Trigonal CdGeSe2 from first principles

The starting structure is that of InSe (R3m), with In replaced by equal parts of Cd and Ge in one ordered arrangement.

rev-vdW-DF2: plane-wave DFT (VASP), gave the structure
HSE06@PBE: hybrid DFT (GPAW), at the rev-vdW-DF2 geometry
r2SCAN: meta-GGA DFT (GPAW), at the rev-vdW-DF2 geometry

Computing times, on virtual CPUs of a shared server
Method | k-points | One run
rev-vdW-DF2 (VASP) | 8×8×8 | not given
r2SCAN (GPAW) | 8×8×8 | 11 min on 2 CPUs
HSE06@PBE (GPAW) | 4×4×4 | 2.7 min on 2 CPUs
One run is the wall time to compute the 4-atom cell from scratch, at fixed geometry with those k-points, plus any analysis of its bands, orbitals and charges, which differs between methods.

The HSE06@PBE k-mesh misses a band edge, which was reached by a step of 0.11 eV along the rev-vdW-DF2 bands.

Property | Method and value
Band gap (eV) | rev-vdW-DF2 gives 0.10, HSE06@PBE gives 0.74, r2SCAN gives 0.27
Formation energy (eV/atom) | rev-vdW-DF2 gives −0.189
Volume per atom (Å³) | rev-vdW-DF2 gives 28.05

The crystal is trigonal (R3m). Its primitive cell in JSON:
{"lattice_angstrom": [[2.0417, 3.5363, 0.0], [-2.0417, 3.5363, 0.0], [0.0, -2.3575, 7.769]], "species": ["Ge", "Se", "Se", "Cd"], "fractional": [[0.0005, 0.0005, 0.0016], [0.3858, 0.3858, 0.1574], [0.1729, 0.1729, 0.5187], [0.8831, 0.8831, 0.6492]]}

Cd has 1 Ge at 2.74 and 3 Se at 2.57 Å.